Relaxed structures: AgTaO3

In AgTaO3, one Ta atom in 8 was replaced by Zr or Nb. All runs used one cell of 40 atoms, in which the atoms and the lattice relaxed.

Zr substituting for Ta in AgTaO3 (R-3c), 1 in 8, spin-polarized, relaxed in r2SCAN (VASP):
{"group": "R-3", "cell": {"a": 11.056, "c": 13.871}, "sites": [["Ag", "6c", 0, 0, 0.2558], ["Ag", "18f", 0.0003, 0.501, 0.7521], ["O", "18f", 0.004, 0.2188, 0.7472], ["O", "18f", 0.004, 0.2848, 0.2452], ["O", "18f", 0.0445, 0.1715, 0.4132], ["O", "18f", 0.0557, 0.8885, 0.9172], ["Ta", "3a", 0, 0, 0], ["Ta", "9d", 0, 0.5, 0.5], ["Ta", "9e", 0, 0.5, 0], ["Zr", "3b", 0, 0, 0.5]]}

Zr substituting for Ta in AgTaO3 (R-3c), 1 in 8, spin-polarized, relaxed in PBEsol (GPAW):
{"group": "R-3", "cell": {"a": 10.965, "c": 13.91}, "sites": [["Ag", "6c", 0, 0, 0.2577], ["Ag", "18f", 0.0004, 0.5015, 0.7529], ["O", "18f", 0.0027, 0.2883, 0.2465], ["O", "18f", 0.0029, 0.2142, 0.7482], ["O", "18f", 0.0416, 0.1712, 0.4135], ["O", "18f", 0.0498, 0.8828, 0.9171], ["Ta", "3a", 0, 0, 0], ["Ta", "9d", 0, 0.5, 0.5], ["Ta", "9e", 0, 0.5, 0], ["Zr", "3b", 0, 0, 0.5]]}

Nb substituting for Ta in AgTaO3 (R-3c), 1 in 8, relaxed in r2SCAN (VASP):
{"group": "R-3", "cell": {"a": 11.05, "c": 13.786}, "sites": [["Ag", "6c", 0, 0, 0.2504], ["Ag", "18f", 0.0004, 0.5004, 0.2499], ["Nb", "3b", 0, 0, 0.5], ["O", "18f", 0.0001, 0.2204, 0.7499], ["O", "18f", 0.0001, 0.2798, 0.2499], ["O", "18f", 0.0535, 0.1666, 0.4166], ["O", "18f", 0.0538, 0.8871, 0.9167], ["Ta", "3a", 0, 0, 0], ["Ta", "9d", 0, 0.5, 0.5], ["Ta", "9e", 0, 0.5, 0]]}

Nb substituting for Ta in AgTaO3 (R-3c), 1 in 8, relaxed in PBEsol (GPAW):
{"group": "R-3", "cell": {"a": 10.959, "c": 13.828}, "sites": [["Ag", "6c", 0, 0, 0.2504], ["Ag", "18f", 0.0007, 0.5008, 0.2499], ["Nb", "3b", 0, 0, 0.5], ["O", "18f", 0, 0.7155, 0.7499], ["O", "18f", 0.0001, 0.7845, 0.2499], ["O", "18f", 0.0489, 0.8822, 0.9167], ["O", "18f", 0.0491, 0.1663, 0.4168], ["Ta", "3a", 0, 0, 0], ["Ta", "9d", 0, 0.5, 0.5], ["Ta", "9e", 0, 0.5, 0]]}
